Relaxed structures: CaPt3P

One point defect at a time was put into CaPt3P: P vacancy; P interstitial; Ca interstitial. The perfect cell has 25 atoms. Its lattice was held, and the atoms relaxed.

CaPt3P (I4mm), relaxed in PBEsol:
{"group": "I4mm", "cell": {"a": 3.98, "c": 10.789}, "sites": [["Ca", "2a", 0, 0, 0.9995], ["P", "2a", 0, 0, 0.3747], ["Pt", "2a", 0, 0, 0.579], ["Pt", "4b", 0, 0.5, 0.2577]]}

A neutral P vacancy in CaPt3P (I4mm), 25-atom cell, relaxed in r2SCAN:
{"group": "I4", "cell": {"a": 8.973, "c": 10.812}, "sites": [["Ca", "2a", 0, 0, 0.9988], ["Ca", "8c", 0.099, 0.295, 0.4996], ["P", "8c", 0.1079, 0.3026, 0.1301], ["Pt", "2a", 0, 0, 0.4285], ["Pt", "4b", 0, 0.5, 0.2394], ["Pt", "8c", 0.0961, 0.8077, 0.7387], ["Pt", "8c", 0.0966, 0.7989, 0.2384], ["Pt", "8c", 0.0995, 0.2989, 0.9246]]}

A neutral P vacancy in CaPt3P (I4mm), 25-atom cell, relaxed in PBEsol:
{"group": "I4", "cell": {"a": 8.9, "c": 10.789}, "sites": [["Ca", "2a", 0, 0, 0.9994], ["Ca", "8c", 0.0991, 0.2964, 0.4992], ["P", "8c", 0.1071, 0.3019, 0.1287], ["Pt", "2a", 0, 0, 0.431], ["Pt", "4b", 0, 0.5, 0.2405], ["Pt", "8c", 0.0962, 0.8076, 0.7383], ["Pt", "8c", 0.0967, 0.7996, 0.241], ["Pt", "8c", 0.0993, 0.2979, 0.9228]]}

A neutral P interstitial in CaPt3P (I4mm), 25-atom cell, relaxed in r2SCAN:
{"group": "I4", "cell": {"a": 8.973, "c": 10.812}, "sites": [["Ca", "2a", 0, 0, 0.8906], ["Ca", "8c", 0.0941, 0.3013, 0.2997], ["P", "2a", 0, 0, 0.4013], ["P", "2a", 0, 0, 0.6588], ["P", "8c", 0.0948, 0.2998, 0.9346], ["Pt", "2a", 0, 0, 0.2023], ["Pt", "4b", 0, 0.5, 0.0529], ["Pt", "8c", 0.0878, 0.2788, 0.7319], ["Pt", "8c", 0.0945, 0.7994, 0.5285], ["Pt", "8c", 0.1117, 0.7816, 0.0549]]}

A neutral P interstitial in CaPt3P (I4mm), 25-atom cell, relaxed in PBEsol:
{"group": "I4", "cell": {"a": 8.9, "c": 10.789}, "sites": [["Ca", "2a", 0, 0, 0.891], ["Ca", "8c", 0.0935, 0.3018, 0.2999], ["P", "2a", 0, 0, 0.4032], ["P", "2a", 0, 0, 0.6612], ["P", "8c", 0.0933, 0.299, 0.9329], ["Pt", "2a", 0, 0, 0.2046], ["Pt", "4b", 0, 0.5, 0.0533], ["Pt", "8c", 0.0872, 0.2752, 0.7297], ["Pt", "8c", 0.0963, 0.7994, 0.5282], ["Pt", "8c", 0.111, 0.7836, 0.0569]]}

A neutral Ca interstitial in CaPt3P (I4mm), 25-atom cell, relaxed in r2SCAN:
26
Lattice="-2.0064 6.0192 5.4058 -6.0192 -2.0064 -5.4058 2.0064 -6.0192 5.4058" pbc="T T T"
Pt -6.101 -0.057 -2.727
Pt -4.158 -2.163 -2.634
Pt -5.925 2.034 -0.979
Pt -2.166 -2.065 -0.789
Ca -4.036 0.006 -0.006
Ca 0.004 -0.15 0.099
Ca -4.121 -3.861 0.356
P -1.888 1.934 1.248
P -6.003 2.014 1.204
P -2.047 -2.019 1.398
P -5.974 -1.928 1.509
P -2.076 -6.144 1.672
Pt -3.94 2.445 2.19
Pt -1.845 -4.046 2.52
Pt -2.19 0.091 2.583
Pt -3.988 -1.954 2.66
Pt -0.2 -1.816 2.743
Ca -5.238 0.505 3.431
Pt 0.215 -4.151 4.429
Pt -0.115 0.084 4.703
Ca -2.263 2.08 4.791
Pt -3.507 -0.44 4.989
Ca -1.669 -2.267 5.186
Pt -1.068 2.043 7.135
Pt 0.112 -1.953 8.005
Pt -2.045 -0.292 8.065

A neutral Ca interstitial in CaPt3P (I4mm), 25-atom cell, relaxed in PBEsol:
26
Lattice="-1.99 5.97 5.3943 -5.97 -1.99 -5.3943 1.99 -5.97 5.3943" pbc="T T T"
Pt -6.031 -0.038 -2.718
Pt -4.125 -2.125 -2.603
Pt -5.881 2.018 -0.955
Pt -2.136 -2.022 -0.793
Ca -4.006 0.01 0.011
Ca 0.009 -0.141 0.109
Ca -4.084 -3.822 0.321
P -1.86 1.927 1.236
P -5.967 2.022 1.227
P -2.005 -2.004 1.387
P -5.914 -1.917 1.504
P -2.056 -6.097 1.612
Pt -3.91 2.403 2.223
Pt -1.853 -4.024 2.533
Pt -2.148 0.091 2.573
Pt -3.931 -1.966 2.652
Pt -0.19 -1.812 2.784
Ca -5.222 0.449 3.406
Pt 0.196 -4.122 4.407
Pt -0.15 0.106 4.693
Ca -2.269 2.07 4.758
Pt -3.448 -0.442 4.933
Ca -1.653 -2.259 5.226
Pt -1.09 2.028 7.078
Pt 0.116 -1.942 7.997
Pt -2.03 -0.282 8.044
